Relaxed structures from a DFT study of Pt on Al's site in Al2O3 (R-3c)

They can include metastable forms and reference structures, such as a clean host or a free molecule. Learned potentials proposed many of the starting structures, and made any amorphous part.

A periodic cell (Al75O114Pt, atomic moments summing to 0.9 μB), relaxed in r2SCAN:
190
Lattice="7.1392 9.6176 4.3319 11.8987 -1.3739 -4.3319 -4.7595 10.9915 -4.3319" pbc="T T T"
O 7.941 8.006 -7.63
O 5.219 9.749 -7.646
O 8.139 11.11 -7.625
Pt 7.152 9.611 -6.717
Al 7.153 6.822 -6.268
Al 4.706 11.001 -6.289
Al 9.553 10.999 -6.235
O 8.788 4.234 -5.416
O 6.214 5.485 -5.417
O 10.979 5.496 -5.417
O 4.025 6.761 -5.416
O 8.8 6.763 -5.411
O 6.417 8.275 -5.354
O 11.19 8.348 -5.405
O 1.647 8.352 -5.418
O 3.827 9.616 -5.414
O 1.639 10.881 -5.411
O 6.354 10.928 -5.364
O 11.203 10.885 -5.412
O 4.018 12.484 -5.417
O 8.789 12.481 -5.411
O 6.215 13.745 -5.413
O 10.977 13.739 -5.415
O 8.785 14.998 -5.419
O 8.756 9.687 -5.205
Al 7.138 4.122 -4.57
Al 11.899 4.128 -4.575
Al 0.007 8.236 -4.575
Al 4.734 8.246 -4.557
Al 2.374 12.365 -4.574
Al 7.148 12.397 -4.551
Al 11.906 12.37 -4.572
Al 9.501 16.481 -4.578
Al 9.566 8.221 -4.526
Al 11.872 1.401 -4.114
Al 4.757 5.496 -4.093
Al 9.516 5.488 -4.093
Al -2.339 9.611 -4.113
Al 2.374 9.623 -4.096
Al 11.91 9.621 -4.082
Al 4.755 13.738 -4.093
Al 9.525 13.739 -4.092
Al 11.854 17.842 -4.116
Al 7.18 9.618 -4.034
O 10.234 1.263 -3.25
O 7.86 2.869 -3.253
O 12.623 2.87 -3.257
O 10.436 4.12 -3.252
O 3.108 5.388 -3.251
O 12.626 5.386 -3.253
O 0.735 6.977 -3.252
O -1.442 8.233 -3.256
O 12.821 8.236 -3.251
O 0.731 9.506 -3.251
O 3.112 11.102 -3.251
O 0.925 12.364 -3.25
O 3.106 13.627 -3.252
O 12.625 13.63 -3.252
O 10.246 15.223 -3.252
O 8.047 16.48 -3.252
O 10.209 17.735 -3.261
O 7.981 0.045 -3.243
O 5.677 4.125 -3.249
O 7.866 5.387 -3.249
O 5.486 6.98 -3.244
O 10.251 6.966 -3.239
O 3.3 8.249 -3.248
O 8.075 8.233 -3.213
O 5.497 9.504 -3.245
O 10.295 9.49 -3.186
O -1.654 11.099 -3.234
O 7.865 11.121 -3.216
O 12.63 11.111 -3.248
O 5.681 12.372 -3.244
O 10.441 12.362 -3.249
O -1.623 13.641 -3.242
O 7.873 13.634 -3.246
O 5.485 15.221 -3.249
O 15.009 15.194 -3.247
O 12.822 16.494 -3.246
Al 9.512 2.748 -2.409
Al 14.275 2.748 -2.412
Al 4.754 2.754 -2.407
Al -2.369 6.866 -2.41
Al 2.381 6.87 -2.408
Al 7.139 6.865 -2.396
Al 11.899 6.865 -2.403
Al 0.008 10.989 -2.402
Al 4.761 10.992 -2.407
Al 9.529 10.987 -2.395
Al 14.274 10.991 -2.412
Al 2.381 15.111 -2.409
Al 7.135 15.113 -2.407
Al 11.895 15.116 -2.41
Al 9.502 19.235 -2.416
Al 4.756 0.003 -1.929
Al 2.378 4.127 -1.932
Al 7.137 4.122 -1.926
Al 11.895 4.122 -1.931
Al 0.005 8.242 -1.93
Al 4.761 8.243 -1.918
Al 9.522 8.24 -1.898
Al 14.258 8.243 -1.943
Al 2.383 12.364 -1.928
Al 7.142 12.366 -1.912
Al 11.895 12.369 -1.924
Al 16.652 12.367 -1.931
Al -0.004 16.485 -1.929
Al 4.761 16.481 -1.932
Al 9.512 16.486 -1.933
O 4.033 1.488 -1.083
O 1.458 2.761 -1.102
O 6.214 2.751 -1.084
O -0.735 4.018 -1.089
O 4.029 4.013 -1.085
O 8.787 4.01 -1.085
O 1.649 5.61 -1.088
O 6.408 5.607 -1.083
O 11.165 5.601 -1.085
O 15.915 5.601 -1.091
O 3.838 6.867 -1.087
O 8.595 6.865 -1.07
O 13.346 6.866 -1.089
O 1.653 8.13 -1.092
O 6.409 8.131 -1.076
O 11.168 8.122 -1.07
O 15.892 8.127 -1.135
O 4.031 9.729 -1.086
O 8.787 9.729 -1.069
O 13.532 9.733 -1.095
O 1.466 10.99 -1.084
O 6.215 10.991 -1.078
O 10.975 11 -1.072
O 15.718 11 -1.092
O 4.032 12.255 -1.086
O 8.792 12.257 -1.074
O 13.543 12.26 -1.083
O 6.41 13.85 -1.083
O 1.656 13.851 -1.084
O 11.167 13.855 -1.085
O 3.838 15.109 -1.087
O 8.596 15.113 -1.087
O 1.647 16.37 -1.087
O 6.411 16.372 -1.086
O 4.036 17.96 -1.104
O 6.221 19.232 -1.085
Al 2.393 1.391 -0.252
Al 16.605 9.614 -0.268
Al 2.377 17.848 -0.265
Al 4.757 5.496 -0.243
Al 9.518 5.491 -0.24
Al 2.38 9.613 -0.248
Al 7.135 9.618 -0.231
Al 11.89 9.616 -0.242
Al 4.759 13.738 -0.243
Al 9.518 13.743 -0.241
Al 4.769 2.752 0.242
Al 2.376 6.868 0.234
Al 7.137 6.868 0.246
Al 11.892 6.866 0.241
Al 4.755 10.992 0.239
Al 9.516 10.995 0.248
Al 14.248 11.01 0.236
Al 2.379 15.103 0.237
Al 7.14 15.112 0.238
O 5.492 4.238 1.08
O 3.299 5.496 1.079
O 8.058 5.49 1.081
O 5.484 6.76 1.084
O 10.245 6.754 1.08
O 3.101 8.349 1.064
O 7.861 8.354 1.089
O 12.613 8.354 1.082
O 5.677 9.62 1.082
O 10.431 9.616 1.087
O 3.101 10.883 1.07
O 7.865 10.88 1.089
O 12.605 10.887 1.08
O 5.487 12.476 1.082
O 10.245 12.482 1.083
O 3.301 13.735 1.079
O 8.059 13.743 1.077
O 5.49 14.999 1.08
Al 4.745 8.249 1.913
Al 9.513 8.237 1.92
Al 7.139 12.368 1.92
Al 7.132 9.62 2.417
O 6.205 8.247 3.255
O 8.789 9.506 3.261
O 6.398 11.104 3.257

A periodic cell (Al75O114Pt, charge +2, atomic moments summing to 0.9 μB), relaxed in r2SCAN:
190
Lattice="7.1392 9.6176 4.3319 11.8987 -1.3739 -4.3319 -4.7595 10.9915 -4.3319" pbc="T T T"
O 7.927 8.089 -7.611
O 5.44 9.69 -7.621
O 8.071 11.06 -7.617
Pt 7.136 9.616 -6.657
Al 7.143 6.769 -6.266
Al 4.673 11.048 -6.26
Al 9.605 11.047 -6.267
O 8.787 4.243 -5.42
O 6.211 5.472 -5.41
O 10.972 5.504 -5.42
O 4.031 6.756 -5.418
O 8.785 6.771 -5.429
O 6.421 8.288 -5.366
O 1.664 8.356 -5.42
O 11.172 8.356 -5.418
O 3.859 9.616 -5.437
O 8.649 9.657 -5.375
O 1.664 10.878 -5.42
O 6.35 10.908 -5.365
O 11.193 10.886 -5.41
O 4.013 12.498 -5.408
O 8.784 12.467 -5.428
O 6.216 13.742 -5.417
O 10.971 13.732 -5.419
O 8.786 14.994 -5.42
Al 7.141 4.108 -4.564
Al 11.902 4.14 -4.581
Al 0.016 8.232 -4.581
Al 2.367 12.373 -4.562
Al 11.911 12.373 -4.563
Al 9.502 16.479 -4.581
Al 4.703 8.231 -4.541
Al 9.557 8.2 -4.541
Al 7.159 12.422 -4.542
Al 11.864 1.428 -4.126
Al 4.757 5.485 -4.087
Al 9.517 5.48 -4.09
Al -2.314 9.622 -4.131
Al 2.365 9.628 -4.089
Al 11.909 9.62 -4.086
Al 4.753 13.748 -4.086
Al 9.535 13.745 -4.09
Al 11.871 17.793 -4.132
Al 7.133 9.619 -3.925
O 8.059 -0.006 -3.258
O 7.87 2.855 -3.25
O 12.622 2.867 -3.258
O 10.442 4.118 -3.255
O 7.868 5.384 -3.253
O 12.626 5.386 -3.254
O 0.732 6.983 -3.254
O 5.488 6.988 -3.257
O -1.448 8.245 -3.259
O 0.725 9.508 -3.254
O 10.242 9.502 -3.258
O 3.109 11.104 -3.253
O 0.918 12.368 -3.25
O 5.688 12.363 -3.257
O 10.443 12.366 -3.252
O -1.651 13.639 -3.258
O 12.633 13.63 -3.25
O 10.253 15.227 -3.254
O 15.017 15.219 -3.259
O 8.063 16.485 -3.253
O 10.247 17.74 -3.259
O 10.238 1.244 -3.237
O 5.684 4.121 -3.246
O 3.11 5.388 -3.25
O 10.244 6.972 -3.248
O 8.065 8.235 -3.238
O 12.819 8.243 -3.249
O 3.295 8.253 -3.249
O 5.474 9.508 -3.233
O -1.659 11.119 -3.241
O 7.877 11.111 -3.236
O 12.628 11.105 -3.246
O 3.107 13.627 -3.245
O 7.879 13.63 -3.248
O 5.492 15.223 -3.25
O 12.842 16.484 -3.241
Al 4.761 2.751 -2.411
Al 9.516 2.767 -2.403
Al 14.271 2.769 -2.417
Al -2.357 6.866 -2.418
Al 2.377 6.869 -2.407
Al 7.134 6.853 -2.393
Al 11.902 6.868 -2.407
Al 0.015 10.988 -2.404
Al 4.747 11.006 -2.391
Al 9.538 10.996 -2.393
Al 14.276 10.991 -2.411
Al 2.383 15.112 -2.411
Al 7.142 15.117 -2.407
Al 11.889 15.101 -2.404
Al 9.508 19.218 -2.419
Al 4.772 0.001 -1.937
Al 2.383 4.129 -1.931
Al 7.138 4.119 -1.921
Al 11.895 4.129 -1.931
Al 0.008 8.245 -1.931
Al 4.754 8.243 -1.901
Al 9.525 8.24 -1.902
Al 14.272 8.242 -1.93
Al 2.378 12.369 -1.92
Al 7.141 12.372 -1.902
Al 11.903 12.365 -1.921
Al 16.653 12.375 -1.938
Al -0.004 16.476 -1.938
Al 4.766 16.481 -1.931
Al 9.517 16.479 -1.931
O 4.043 1.484 -1.09
O 1.452 2.751 -1.088
O 6.216 2.75 -1.083
O -0.735 4.019 -1.088
O 4.029 4.009 -1.085
O 8.79 4.015 -1.084
O 1.65 5.61 -1.088
O 6.408 5.608 -1.085
O 11.169 5.608 -1.086
O 15.925 5.596 -1.091
O 3.837 6.869 -1.084
O 8.595 6.87 -1.08
O 13.356 6.867 -1.087
O 1.653 8.134 -1.086
O 6.412 8.136 -1.083
O 11.173 8.133 -1.085
O 15.932 8.126 -1.086
O 4.031 9.732 -1.078
O 8.788 9.728 -1.083
O 13.553 9.728 -1.083
O 1.461 10.991 -1.083
O 6.22 10.99 -1.083
O 10.979 10.989 -1.084
O 15.732 11.004 -1.089
O 4.032 12.256 -1.084
O 8.792 12.252 -1.079
O 13.55 12.252 -1.083
O 11.168 13.849 -1.083
O 1.654 13.851 -1.083
O 6.41 13.852 -1.084
O 3.838 15.115 -1.085
O 8.598 15.111 -1.086
O 1.644 16.365 -1.091
O 6.415 16.376 -1.088
O 4.038 17.975 -1.088
O 6.231 19.236 -1.09
Al 2.407 1.385 -0.284
Al 16.631 9.639 -0.285
Al 2.38 17.825 -0.284
Al 4.758 5.494 -0.247
Al 9.52 5.497 -0.242
Al 2.379 9.618 -0.241
Al 7.14 9.618 -0.234
Al 11.902 9.616 -0.246
Al 4.761 13.743 -0.246
Al 9.52 13.74 -0.242
Al 4.77 2.758 0.234
Al 2.377 6.873 0.237
Al 7.141 6.867 0.244
Al 11.899 6.866 0.237
Al 4.757 10.992 0.245
Al 9.523 10.994 0.245
Al 14.265 10.997 0.234
Al 2.384 15.097 0.234
Al 7.144 15.114 0.236
O 5.489 4.236 1.08
O 3.302 5.5 1.077
O 8.063 5.496 1.084
O 5.491 6.76 1.084
O 10.251 6.757 1.079
O 3.107 8.355 1.08
O 7.868 8.355 1.088
O 12.627 8.352 1.077
O 5.683 9.618 1.089
O 10.441 9.618 1.083
O 3.11 10.879 1.087
O 7.869 10.88 1.089
O 12.627 10.879 1.082
O 5.49 12.474 1.086
O 10.248 12.477 1.085
O 3.305 13.737 1.081
O 8.063 13.743 1.079
O 5.494 15 1.077
Al 4.753 8.243 1.904
Al 9.524 8.239 1.905
Al 7.144 12.373 1.906
Al 7.142 9.616 2.403
O 6.227 8.238 3.263
O 8.792 9.511 3.259
O 6.404 11.096 3.265

A periodic cell (Al31O48Pt, charge -3), relaxed in r2SCAN:
80
Lattice="-4.7595 -8.2436 0 -9.5189 0 0 -4.7595 -2.7479 -8.6638" pbc="T T T"
Al -14.314 -8.182 -8.417
Al -9.535 -8.22 -8.4
Al -11.783 -4.106 -8.44
Al -7.119 -4.12 -8.42
O -13.454 -9.523 -7.58
O -8.473 -9.392 -7.611
O -15.892 -8.318 -7.577
O -11.193 -8.29 -7.577
O -13.574 -6.751 -7.582
O -8.775 -6.735 -7.579
O -6.305 -5.607 -7.613
O -10.877 -5.537 -7.606
O -8.792 -4.206 -7.585
Pt -4.904 -3.226 -7.632
O -11.136 -2.596 -7.605
O -6.767 -2.483 -7.643
O -12.988 -4.489 -7.281
Al -7.146 -6.914 -6.721
Al -11.93 -6.814 -6.729
Al -9.514 -2.69 -6.744
Al -16.766 -9.667 -6.263
Al -9.513 -5.485 -6.269
Al -11.855 -9.588 -6.24
Al -14.286 -5.386 -6.228
O -15.036 -9.714 -5.405
O -12.65 -8.123 -5.397
O -7.881 -8.106 -5.398
O -15.211 -6.848 -5.401
O -10.441 -6.847 -5.408
O -7.895 -5.594 -5.391
O -10.256 -4.008 -5.43
O -8.088 -2.727 -5.406
O -10.336 -9.644 -5.308
O -12.629 -5.663 -5.309
O -12.742 -2.699 -5.274
O -5.545 -4.135 -5.204
Al -14.306 -8.224 -4.555
Al -9.541 -8.231 -4.572
Al -11.918 -4.113 -4.575
Al -7.175 -4.108 -4.538
Al -4.778 -2.736 -4.285
Al -11.925 -6.86 -4.07
Al -7.151 -6.847 -4.091
Al -9.55 -2.721 -4.107
O -6.247 -8.223 -3.268
O -8.809 -6.944 -3.253
O -11.169 -2.881 -3.254
O -8.799 -1.245 -3.258
O -4.069 -1.234 -3.256
O -10.995 -8.195 -3.218
O -13.577 -6.98 -3.216
O -11.168 -5.377 -3.241
O -6.47 -5.395 -3.177
O -8.627 -4.092 -3.248
O -3.851 -4.108 -3.234
O -6.441 -2.838 -3.228
Al -2.427 -1.369 -2.468
Al -9.538 -5.468 -2.401
Al -4.775 -5.47 -2.409
Al -7.152 -1.35 -2.425
Al -11.917 -4.091 -1.951
Al -9.535 -8.222 -1.946
Al -7.141 -4.08 -1.924
Al -14.3 -8.244 -1.82
O -10.528 -1.468 -1.29
O -12.558 -8.315 -1.131
O -7.901 -8.321 -1.137
O -10.256 -6.725 -1.099
O -5.535 -6.71 -1.077
O -12.823 -5.458 -1.122
O -8.094 -5.436 -1.09
O -10.261 -4.212 -1.096
O -5.495 -4.211 -1.081
O -7.885 -2.601 -1.086
O -3.142 -2.623 -1.103
O -5.658 -1.368 -1.087
Al -7.232 -6.809 -0.257
Al -11.9 -6.805 -0.221
Al -4.732 -2.75 -0.236
Al -9.557 -2.69 -0.222

A periodic cell (Al31O48Pt, charge -3), relaxed in r2SCAN:
80
Lattice="-4.7595 -8.2436 0 -9.5189 0 0 -4.7595 -2.7479 -8.6638" pbc="T T T"
Al -9.531 -8.277 -8.394
Al -14.281 -8.218 -8.424
Al -11.828 -4.135 -8.422
Al -7.112 -4.145 -8.406
Pt -4.951 -2.754 -7.694
O -13.488 -9.545 -7.57
O -8.343 -9.337 -7.591
O -15.845 -8.294 -7.58
O -11.196 -8.333 -7.566
O -13.534 -6.834 -7.579
O -8.772 -6.753 -7.573
O -10.936 -5.537 -7.577
O -6.207 -5.532 -7.577
O -13.317 -4.552 -7.586
O -8.816 -4.26 -7.578
O -11.145 -2.645 -7.573
O -6.943 -2.6 -7.535
Al -11.927 -6.862 -6.724
Al -7.112 -6.901 -6.726
Al -9.495 -2.724 -6.734
Al -9.512 -5.503 -6.262
Al -16.703 -9.671 -6.226
Al -11.841 -9.62 -6.199
Al -14.276 -5.402 -6.244
O -15.018 -9.725 -5.378
O -12.629 -8.133 -5.377
O -7.848 -8.117 -5.381
O -15.183 -6.859 -5.386
O -10.432 -6.863 -5.399
O -12.612 -5.629 -5.379
O -7.873 -5.61 -5.407
O -10.238 -4.026 -5.41
O -8.094 -2.738 -5.36
O -10.323 -9.637 -5.267
O -5.525 -4.115 -5.28
O -12.719 -2.736 -5.299
Al -11.89 -4.121 -4.56
Al -7.142 -4.124 -4.552
Al -14.279 -8.239 -4.519
Al -9.51 -8.236 -4.549
Al -4.758 -2.749 -4.295
Al -11.903 -6.875 -4.075
Al -7.12 -6.87 -4.085
Al -9.52 -2.737 -4.081
O -10.972 -8.21 -3.2
O -6.217 -8.245 -3.234
O -13.544 -6.979 -3.225
O -8.781 -6.969 -3.249
O -11.152 -5.392 -3.248
O -6.44 -5.391 -3.22
O -8.606 -4.129 -3.249
O -3.828 -4.121 -3.245
O -11.147 -2.89 -3.23
O -6.406 -2.861 -3.242
O -8.781 -1.257 -3.232
O -4.027 -1.261 -3.243
Al -9.511 -5.496 -2.401
Al -4.754 -5.478 -2.419
Al -7.128 -1.382 -2.418
Al -2.383 -1.39 -2.428
Al -9.512 -8.261 -1.934
Al -11.899 -4.116 -1.938
Al -7.113 -4.124 -1.937
Al -14.29 -8.242 -1.738
O -5.567 -6.658 -1.166
O -10.46 -1.514 -1.193
O -7.866 -8.36 -1.127
O -12.535 -8.349 -1.1
O -10.228 -6.757 -1.1
O -12.802 -5.489 -1.127
O -8.068 -5.484 -1.092
O -10.239 -4.244 -1.093
O -5.478 -4.218 -1.073
O -7.843 -2.656 -1.131
O -3.113 -2.654 -1.073
O -5.648 -1.391 -1.073
Al -7.204 -6.861 -0.209
Al -11.846 -6.819 -0.222
Al -9.469 -2.779 -0.22
Al -4.738 -2.769 -0.223

A periodic cell (Al31O48Pt, charge +3, net moment 2 μB), relaxed in HSE06:
80
Lattice="-4.7595 -8.2436 0 -9.5189 0 0 -4.7595 -2.7479 -8.6638" pbc="T T T"
Al -9.578 -8.179 -8.482
Al -7.175 -4.225 -8.478
Al -11.844 -4.113 -8.454
Al -14.266 -8.237 -8.435
O -6.385 -2.729 -7.651
O -13.331 -9.634 -7.589
O -8.66 -9.6 -7.587
O -15.932 -8.365 -7.595
O -11.179 -8.385 -7.564
O -13.537 -6.754 -7.588
O -8.803 -6.766 -7.597
O -10.968 -5.487 -7.589
O -6.194 -5.511 -7.581
O -8.784 -4.251 -7.595
O -13.518 -4.241 -7.581
O -11.177 -2.611 -7.579
Al -7.162 -6.87 -6.753
Al -9.498 -2.782 -6.752
Al -11.877 -6.842 -6.74
Pt -4.771 -2.745 -6.636
Al -14.274 -5.615 -6.255
Al -9.518 -5.502 -6.259
Al -16.516 -9.576 -6.249
Al -12.004 -9.513 -6.23
O -7.891 -8.176 -5.467
O -8.009 -2.754 -5.47
O -14.942 -9.733 -5.405
O -10.317 -9.728 -5.37
O -12.653 -8.085 -5.397
O -15.223 -6.909 -5.411
O -10.445 -6.87 -5.419
O -12.631 -5.596 -5.422
O -7.866 -5.626 -5.424
O -5.467 -4.065 -5.388
O -10.232 -4.002 -5.422
O -12.775 -2.706 -5.413
Al -11.861 -4.168 -4.553
Al -7.191 -4.137 -4.557
Al -14.278 -8.236 -4.532
Al -9.498 -8.189 -4.549
Al -11.902 -6.872 -4.081
Al -7.121 -6.858 -4.085
Al -9.53 -2.739 -4.078
Al -4.77 -2.751 -3.893
O -10.969 -8.248 -3.255
O -8.771 -6.983 -3.259
O -6.407 -5.368 -3.265
O -8.598 -4.109 -3.262
O -11.181 -2.859 -3.262
O -6.217 -8.244 -3.247
O -13.551 -6.982 -3.234
O -11.171 -5.389 -3.248
O -3.827 -4.134 -3.244
O -6.43 -2.86 -3.239
O -8.788 -1.259 -3.239
O -4.02 -1.253 -3.249
Al -9.511 -5.492 -2.429
Al -4.764 -5.507 -2.423
Al -7.148 -1.364 -2.413
Al -2.367 -1.37 -2.423
Al -14.278 -8.237 -1.917
Al -9.504 -8.244 -1.921
Al -11.896 -4.137 -1.917
Al -7.149 -4.106 -1.921
O -7.854 -8.368 -1.078
O -10.206 -6.756 -1.098
O -5.505 -6.761 -1.064
O -12.832 -5.51 -1.07
O -8.066 -5.474 -1.096
O -10.249 -4.247 -1.093
O -5.496 -4.227 -1.098
O -3.117 -2.652 -1.103
O -7.868 -2.615 -1.077
O -10.432 -1.379 -1.066
O -5.681 -1.365 -1.091
O -12.633 -8.325 -1.041
Al -11.821 -6.847 -0.308
Al -7.175 -6.839 -0.301
Al -9.521 -2.783 -0.281
Al -4.768 -2.747 -0.245

A periodic cell (Al31O48Pt, charge +2, net moment 1 μB), relaxed in HSE06:
80
Lattice="-4.7595 -8.2436 0 -9.5189 0 0 -4.7595 -2.7479 -8.6638" pbc="T T T"
Al -7.16 -4.203 -8.476
Al -11.847 -4.115 -8.457
Al -14.276 -8.242 -8.437
Al -9.536 -8.207 -8.449
O -13.334 -9.626 -7.593
O -8.576 -9.571 -7.607
O -11.17 -8.38 -7.572
O -15.922 -8.346 -7.591
O -13.533 -6.764 -7.593
O -8.788 -6.752 -7.592
O -10.961 -5.491 -7.593
O -6.192 -5.5 -7.582
O -13.494 -4.275 -7.594
O -8.777 -4.239 -7.596
O -6.394 -2.703 -7.624
O -11.168 -2.62 -7.583
Al -9.507 -2.768 -6.756
Al -7.148 -6.86 -6.745
Al -11.873 -6.85 -6.748
Pt -4.762 -2.753 -6.654
Al -16.568 -9.558 -6.275
Al -14.262 -5.593 -6.271
Al -9.51 -5.496 -6.265
Al -11.981 -9.534 -6.244
O -8.021 -2.748 -5.457
O -14.969 -9.729 -5.419
O -10.3 -9.706 -5.375
O -12.643 -8.096 -5.406
O -7.863 -8.138 -5.426
O -15.205 -6.889 -5.413
O -10.438 -6.864 -5.423
O -12.622 -5.599 -5.426
O -7.861 -5.61 -5.423
O -5.465 -4.067 -5.38
O -10.234 -4.003 -5.426
O -12.781 -2.711 -5.41
Al -9.492 -8.19 -4.556
Al -11.863 -4.162 -4.559
Al -7.186 -4.131 -4.553
Al -14.278 -8.238 -4.548
Al -11.898 -6.874 -4.088
Al -7.123 -6.865 -4.093
Al -9.527 -2.737 -4.093
Al -4.769 -2.742 -3.925
O -10.962 -8.247 -3.262
O -8.775 -6.977 -3.251
O -11.168 -5.386 -3.255
O -6.405 -5.372 -3.26
O -8.599 -4.11 -3.263
O -3.83 -4.127 -3.25
O -11.178 -2.86 -3.269
O -8.787 -1.261 -3.255
O -6.209 -8.241 -3.247
O -13.547 -6.981 -3.242
O -6.424 -2.858 -3.24
O -4.016 -1.251 -3.246
Al -9.515 -5.492 -2.423
Al -4.758 -5.507 -2.413
Al -7.148 -1.359 -2.413
Al -2.359 -1.369 -2.423
Al -14.273 -8.244 -1.921
Al -9.509 -8.238 -1.919
Al -11.894 -4.132 -1.923
Al -7.14 -4.111 -1.922
O -12.62 -8.355 -1.082
O -7.85 -8.361 -1.078
O -10.231 -6.756 -1.091
O -5.496 -6.768 -1.065
O -12.825 -5.5 -1.088
O -8.067 -5.479 -1.098
O -10.247 -4.242 -1.097
O -5.489 -4.237 -1.089
O -7.861 -2.629 -1.087
O -3.111 -2.647 -1.101
O -10.433 -1.385 -1.08
O -5.67 -1.373 -1.094
Al -11.875 -6.867 -0.282
Al -7.165 -6.833 -0.295
Al -9.513 -2.775 -0.281
Al -4.76 -2.752 -0.245

A periodic cell (Al31O48Pt, charge +1), relaxed in HSE06:
80
Lattice="-4.7595 -8.2436 0 -9.5189 0 0 -4.7595 -2.7479 -8.6638" pbc="T T T"
Al -14.276 -8.245 -8.433
Al -9.534 -8.215 -8.446
Al -7.155 -4.153 -8.447
Al -11.862 -4.124 -8.447
O -13.368 -9.619 -7.588
O -8.559 -9.543 -7.604
O -11.17 -8.367 -7.58
O -15.92 -8.342 -7.588
O -13.54 -6.771 -7.589
O -8.789 -6.751 -7.59
O -10.967 -5.5 -7.59
O -6.203 -5.493 -7.581
O -13.499 -4.304 -7.603
O -8.793 -4.238 -7.589
O -11.177 -2.628 -7.581
O -6.492 -2.643 -7.605
Al -11.882 -6.868 -6.746
Al -7.146 -6.86 -6.746
Al -9.521 -2.762 -6.746
Pt -4.757 -2.75 -6.657
Al -16.598 -9.572 -6.273
Al -11.966 -9.592 -6.273
Al -14.265 -5.571 -6.273
Al -9.517 -5.497 -6.265
O -14.989 -9.729 -5.415
O -10.301 -9.703 -5.374
O -12.636 -8.122 -5.415
O -7.867 -8.135 -5.419
O -15.204 -6.886 -5.415
O -10.44 -6.868 -5.42
O -12.624 -5.609 -5.418
O -7.867 -5.612 -5.42
O -5.481 -4.073 -5.374
O -10.243 -4.013 -5.42
O -8.059 -2.75 -5.418
O -12.767 -2.715 -5.373
Al -14.276 -8.245 -4.559
Al -9.5 -8.204 -4.557
Al -11.869 -4.159 -4.556
Al -7.181 -4.13 -4.557
Al -11.9 -6.879 -4.094
Al -7.128 -6.87 -4.094
Al -9.522 -2.742 -4.093
Al -4.757 -2.749 -3.971
O -10.969 -8.249 -3.256
O -8.782 -6.979 -3.253
O -11.168 -5.39 -3.253
O -6.408 -5.379 -3.256
O -8.599 -4.12 -3.254
O -11.172 -2.862 -3.256
O -6.212 -8.243 -3.248
O -13.546 -6.985 -3.248
O -3.829 -4.129 -3.242
O -6.416 -2.863 -3.242
O -8.791 -1.261 -3.248
O -4.025 -1.255 -3.242
Al -9.516 -5.497 -2.414
Al -4.757 -5.509 -2.41
Al -7.147 -1.37 -2.41
Al -2.367 -1.369 -2.41
Al -14.276 -8.245 -1.92
Al -9.515 -8.243 -1.921
Al -11.895 -4.126 -1.92
Al -7.14 -4.123 -1.921
O -12.624 -8.358 -1.079
O -7.868 -8.36 -1.092
O -10.243 -6.759 -1.092
O -5.487 -6.76 -1.079
O -12.819 -5.495 -1.092
O -8.062 -5.496 -1.092
O -10.245 -4.24 -1.092
O -5.486 -4.235 -1.089
O -7.863 -2.639 -1.093
O -3.108 -2.64 -1.089
O -10.439 -1.376 -1.079
O -5.677 -1.376 -1.089
Al -11.886 -6.866 -0.269
Al -7.147 -6.865 -0.27
Al -9.517 -2.762 -0.269
Al -4.757 -2.75 -0.241

A periodic cell (Al31O48Pt, net moment 1 μB), relaxed in HSE06:
80
Lattice="-4.7595 -8.2436 0 -9.5189 0 0 -4.7595 -2.7479 -8.6638" pbc="T T T"
Al -14.291 -8.235 -8.425
Al -9.538 -8.224 -8.444
Al -11.861 -4.126 -8.449
Al -7.172 -4.14 -8.443
O -13.421 -9.586 -7.578
O -8.53 -9.519 -7.626
O -11.176 -8.359 -7.587
O -15.92 -8.34 -7.581
O -13.542 -6.775 -7.585
O -8.79 -6.752 -7.589
O -10.971 -5.508 -7.592
O -6.211 -5.491 -7.582
O -13.48 -4.342 -7.631
O -8.818 -4.244 -7.591
O -11.18 -2.637 -7.569
O -6.659 -2.617 -7.648
Al -11.889 -6.874 -6.745
Al -7.141 -6.868 -6.747
Al -9.522 -2.751 -6.741
Pt -4.744 -2.759 -6.718
Al -11.945 -9.611 -6.294
Al -14.261 -5.548 -6.274
Al -9.516 -5.495 -6.265
Al -16.626 -9.609 -6.241
O -14.983 -9.729 -5.405
O -10.293 -9.691 -5.384
O -12.629 -8.127 -5.416
O -7.866 -8.128 -5.417
O -15.198 -6.883 -5.415
O -10.438 -6.867 -5.421
O -12.618 -5.607 -5.413
O -7.862 -5.61 -5.422
O -5.475 -4.085 -5.37
O -10.23 -4.018 -5.408
O -8.059 -2.749 -5.412
O -12.664 -2.684 -5.219
Al -14.271 -8.246 -4.566
Al -9.506 -8.216 -4.566
Al -7.157 -4.125 -4.565
Al -11.853 -4.148 -4.539
Al -11.899 -6.877 -4.098
Al -7.13 -6.871 -4.097
Al -9.512 -2.743 -4.087
Al -4.716 -2.75 -4.046
O -10.977 -8.244 -3.253
O -6.21 -8.245 -3.252
O -8.789 -6.972 -3.265
O -11.16 -5.393 -3.251
O -6.404 -5.388 -3.25
O -8.588 -4.125 -3.254
O -6.393 -2.867 -3.257
O -13.545 -6.985 -3.248
O -3.822 -4.133 -3.227
O -11.127 -2.87 -3.192
O -8.784 -1.258 -3.246
O -4.039 -1.248 -3.238
Al -9.513 -5.498 -2.411
Al -4.749 -5.505 -2.408
Al -7.138 -1.384 -2.418
Al -2.377 -1.368 -2.412
Al -14.276 -8.245 -1.915
Al -9.53 -8.244 -1.937
Al -11.892 -4.119 -1.915
Al -7.133 -4.13 -1.933
O -12.623 -8.36 -1.079
O -7.893 -8.359 -1.132
O -10.252 -6.76 -1.096
O -5.491 -6.761 -1.08
O -12.815 -5.491 -1.098
O -8.066 -5.497 -1.097
O -10.243 -4.242 -1.08
O -5.488 -4.236 -1.089
O -7.861 -2.649 -1.112
O -3.114 -2.638 -1.082
O -10.444 -1.364 -1.07
O -5.683 -1.38 -1.09
Al -11.889 -6.861 -0.253
Al -7.174 -6.88 -0.271
Al -9.515 -2.754 -0.266
Al -4.763 -2.754 -0.24
